Relaxed structures: Ca2SOCl2

In Ca2SOCl2, every Ca atom was replaced by Mg, Sr or Ba. Each began in the structure of Ca2SOCl2, and the atoms and the lattice relaxed within its symmetry.

Ca2SOCl2 (C2), relaxed in LDA (SIESTA):
{"group": "C2", "cell": {"a": 7.031, "b": 4.276, "c": 8.293, "beta": 91.06}, "sites": [["Ca", "4c", 0.1769, 0.9503, 0.7936], ["Cl", "4c", 0.1703, 0.9474, 0.3572], ["O", "2a", 0, 0.8018, 0], ["S", "2a", 0, 0.4027, 0]]}

Mg2SOCl2 (C2), unstable to distortion according to a learned potential, relaxed in rev-vdW-DF2 (VASP):
{"group": "C2", "cell": {"a": 6.355, "b": 4.108, "c": 8.636, "beta": 91.0}, "sites": [["Cl", "4c", 0.1845, 0.9435, 0.3293], ["Mg", "4c", 0.166, 0.9609, 0.8164], ["O", "2a", 0, 0.8007, 0], ["S", "2a", 0, 0.3907, 0]]}

Mg2SOCl2 (C2), unstable to distortion according to a learned potential, relaxed in r2SCAN+D3(BJ) (VASP):
{"group": "C2", "cell": {"a": 6.316, "b": 4.081, "c": 8.59, "beta": 90.95}, "sites": [["Cl", "4c", 0.1838, 0.9428, 0.3291], ["Mg", "4c", 0.1654, 0.9618, 0.8168], ["O", "2a", 0, 0.7993, 0], ["S", "2a", 0, 0.3915, 0]]}

Mg2SOCl2 (C2), unstable to distortion according to a learned potential, relaxed in LDA (SIESTA):
{"group": "C2", "cell": {"a": 6.296, "b": 4.054, "c": 8.403, "beta": 91.1}, "sites": [["Cl", "4c", 0.1821, 0.944, 0.3369], ["Mg", "4c", 0.1706, 0.9589, 0.8124], ["O", "2a", 0, 0.8058, 0], ["S", "2a", 0, 0.3885, 0]]}

Sr2SOCl2 (C2), unstable to distortion according to a learned potential, relaxed in rev-vdW-DF2 (VASP):
{"group": "C2", "cell": {"a": 7.647, "b": 4.887, "c": 7.857, "beta": 90.76}, "sites": [["Cl", "4c", 0.1793, 0.964, 0.3698], ["O", "2a", 0, 0.7455, 0], ["S", "2a", 0, 0.3967, 0], ["Sr", "4c", 0.1763, 0.9649, 0.777]]}

Sr2SOCl2 (C2), unstable to distortion according to a learned potential, relaxed in r2SCAN+D3(BJ) (VASP):
{"group": "C2", "cell": {"a": 7.664, "b": 4.877, "c": 7.833, "beta": 90.73}, "sites": [["Cl", "4c", 0.1785, 0.9635, 0.3698], ["O", "2a", 0, 0.7447, 0], ["S", "2a", 0, 0.3988, 0], ["Sr", "4c", 0.1759, 0.9648, 0.7767]]}

Sr2SOCl2 (C2), unstable to distortion according to a learned potential, relaxed in LDA (SIESTA):
{"group": "C2", "cell": {"a": 7.571, "b": 4.773, "c": 7.685, "beta": 91.02}, "sites": [["Cl", "4c", 0.1759, 0.9628, 0.3722], ["O", "2a", 0, 0.7521, 0], ["S", "2a", 0, 0.3943, 0], ["Sr", "4c", 0.1784, 0.964, 0.7755]]}

Ba2SOCl2 (C2), unstable to distortion according to a learned potential, relaxed in rev-vdW-DF2 (VASP) (doubtful: two programs disagree under rev-vdW-DF2):
{"group": "C2", "cell": {"a": 8.09, "b": 5.188, "c": 8.029, "beta": 90.79}, "sites": [["Ba", "4c", 0.177, 0.9672, 0.7758], ["Cl", "4c", 0.1791, 0.9678, 0.3721], ["O", "2a", 0, 0.7289, 0], ["S", "2a", 0, 0.401, 0]]}

Ba2SOCl2 (C2), unstable to distortion according to a learned potential, relaxed in r2SCAN+D3(BJ) (VASP) (doubtful: two programs disagree under rev-vdW-DF2):
{"group": "C2", "cell": {"a": 8.143, "b": 5.168, "c": 8.04, "beta": 90.8}, "sites": [["Ba", "4c", 0.1767, 0.9662, 0.7758], ["Cl", "4c", 0.1772, 0.9666, 0.3723], ["O", "2a", 0, 0.7301, 0], ["S", "2a", 0, 0.4042, 0]]}

Ba2SOCl2 (C2), unstable to distortion according to a learned potential, relaxed in LDA (SIESTA):
{"group": "C2", "cell": {"a": 7.949, "b": 5.142, "c": 7.816, "beta": 90.98}, "sites": [["Ba", "4c", 0.1794, 0.9702, 0.7752], ["Cl", "4c", 0.1794, 0.9703, 0.3726], ["O", "2a", 0, 0.7251, 0], ["S", "2a", 0, 0.3938, 0]]}

Ba2SOCl2 (C2), held on the lattice of Ca2SOCl2, relaxed in HSE06+D3 (VASP) (doubtful: two programs disagree under rev-vdW-DF2):
{"group": "C2", "cell": {"a": 7.093, "b": 4.369, "c": 8.934, "beta": 90.72}, "sites": [["Ba", "4c", 0.1826, 0.9514, 0.7795], ["Cl", "4c", 0.1704, 0.951, 0.3904], ["O", "2a", 0, 0.7863, 0], ["S", "2a", 0, 0.4089, 0]]}

Ba2SOCl2 (C2), held on the lattice of Ca2SOCl2, relaxed in rev-vdW-DF2 (VASP) (doubtful: two programs disagree under rev-vdW-DF2):
{"group": "C2", "cell": {"a": 7.076, "b": 4.368, "c": 8.721, "beta": 90.88}, "sites": [["Ba", "4c", 0.1847, 0.9532, 0.7761], ["Cl", "4c", 0.1703, 0.9525, 0.3947], ["O", "2a", 0, 0.7864, 0], ["S", "2a", 0, 0.4022, 0]]}

Ba2SOCl2 (C2), held on the lattice of Ca2SOCl2, relaxed in r2SCAN+D3(BJ) (VASP) (doubtful: two programs disagree under rev-vdW-DF2):
{"group": "C2", "cell": {"a": 7.083, "b": 4.37, "c": 8.648, "beta": 90.87}, "sites": [["Ba", "4c", 0.1848, 0.954, 0.7756], ["Cl", "4c", 0.1702, 0.9534, 0.3949], ["O", "2a", 0, 0.7825, 0], ["S", "2a", 0, 0.4028, 0]]}

Ba2SOCl2 (C2), held on the lattice of Ca2SOCl2, relaxed in LDA (SIESTA):
{"group": "C2", "cell": {"a": 7.03, "b": 4.276, "c": 8.294, "beta": 91.06}, "sites": [["Ba", "4c", 0.1889, 0.9559, 0.7727], ["Cl", "4c", 0.1656, 0.9548, 0.3989], ["O", "2a", 0, 0.7855, 0], ["S", "2a", 0, 0.393, 0]]}
